Relaxed structures: CaZrSi2O7

In CaZrSi2O7, every Zr atom was replaced by Sn or Hf. Each began in the structure of CaZrSi2O7, and the atoms and the lattice relaxed within its symmetry.

CaSnSi2O7 (C2), relaxed in PBEsol:
{"group": "C2", "cell": {"a": 6.81, "b": 8.557, "c": 4.639, "beta": 101.15}, "sites": [["Ca", "2a", 0, 0.0034, 0], ["O", "2b", 0, 0.2284, 0.5], ["O", "4c", 0.1233, 0.7958, 0.2757], ["O", "4c", 0.1927, 0.4503, 0.2347], ["O", "4c", 0.2323, 0.6415, 0.7852], ["Si", "4c", 0.2143, 0.2862, 0.4181], ["Sn", "2a", 0, 0.6119, 0]]}

CaSnSi2O7 (C2), relaxed in r2SCAN+D3(BJ):
{"group": "C2", "cell": {"a": 6.81, "b": 8.496, "c": 4.617, "beta": 101.03}, "sites": [["Ca", "2a", 0, 0.0058, 0], ["O", "2b", 0, 0.2257, 0.5], ["O", "4c", 0.1259, 0.796, 0.2748], ["O", "4c", 0.189, 0.4497, 0.2363], ["O", "4c", 0.2298, 0.6422, 0.7829], ["Si", "4c", 0.2133, 0.2858, 0.4199], ["Sn", "2a", 0, 0.6123, 0]]}

CaHfSi2O7 (C2), relaxed in PBEsol:
{"group": "C2", "cell": {"a": 6.826, "b": 8.627, "c": 4.686, "beta": 101.63}, "sites": [["Ca", "2a", 0, 0.0009, 0], ["Hf", "2a", 0, 0.6096, 0], ["O", "2b", 0, 0.2317, 0.5], ["O", "4c", 0.1221, 0.7933, 0.2786], ["O", "4c", 0.1896, 0.4492, 0.2358], ["O", "4c", 0.2344, 0.6458, 0.7897], ["Si", "4c", 0.214, 0.2863, 0.4181]]}

CaHfSi2O7 (C2), relaxed in r2SCAN+D3(BJ):
{"group": "C2", "cell": {"a": 6.832, "b": 8.594, "c": 4.667, "beta": 101.46}, "sites": [["Ca", "2a", 0, 0.0026, 0], ["Hf", "2a", 0, 0.6096, 0], ["O", "2b", 0, 0.2304, 0.5], ["O", "4c", 0.1247, 0.7938, 0.2782], ["O", "4c", 0.1885, 0.4483, 0.2375], ["O", "4c", 0.2329, 0.6462, 0.7866], ["Si", "4c", 0.2132, 0.286, 0.4196]]}
